Relaxed structures: InGaO3

Biaxial strain was applied to InGaO3 in the (0001) plane. Positive strain is tensile. Indices refer to the conventional cell of the ordered crystal (P63/mmc). The atoms and the rest of the lattice relaxed, so that the only stress is the imposed one.

InGaO3 (P63/mmc), -1.6% biaxial strain in the (0001) plane, relaxed in PBE (VASP):
{"group": "P6_3/mmc", "cell": {"a": 3.315, "c": 12.399}, "sites": [["Ga", "2c", "1/3", "2/3", 0.25], ["In", "2a", 0, 0, 0], ["O", "2b", 0, 0, 0.25], ["O", "4f", "1/3", "2/3", 0.0883]]}

InGaO3 (P63/mmc), -0.8% biaxial strain in the (0001) plane, relaxed in PBE (VASP):
{"group": "P6_3/mmc", "cell": {"a": 3.342, "c": 12.31}, "sites": [["Ga", "2c", "1/3", "2/3", 0.25], ["In", "2a", 0, 0, 0], ["O", "2b", 0, 0, 0.25], ["O", "4f", "1/3", "2/3", 0.0877]]}

InGaO3 (P63/mmc), +0.8% biaxial strain in the (0001) plane, relaxed in PBE (VASP):
{"group": "P6_3/mmc", "cell": {"a": 3.396, "c": 12.127}, "sites": [["Ga", "2c", "1/3", "2/3", 0.25], ["In", "2a", 0, 0, 0], ["O", "2b", 0, 0, 0.25], ["O", "4f", "1/3", "2/3", 0.0866]]}

InGaO3 (P63/mmc), +1.6% biaxial strain in the (0001) plane, relaxed in PBE (VASP):
{"group": "P6_3/mmc", "cell": {"a": 3.423, "c": 12.033}, "sites": [["Ga", "2c", "1/3", "2/3", 0.25], ["In", "2a", 0, 0, 0], ["O", "2b", 0, 0, 0.25], ["O", "4f", "1/3", "2/3", 0.0861]]}

InGaO3 (P63/mmc), +1.6% biaxial strain in the (0001) plane, other dimensions held, relaxed in PBE (VASP):
{"group": "P6_3/mmc", "cell": {"a": 3.423, "c": 12.22}, "sites": [["Ga", "2c", "1/3", "2/3", 0.25], ["In", "2a", 0, 0, 0], ["O", "2b", 0, 0, 0.25], ["O", "4f", "1/3", "2/3", 0.0865]]}
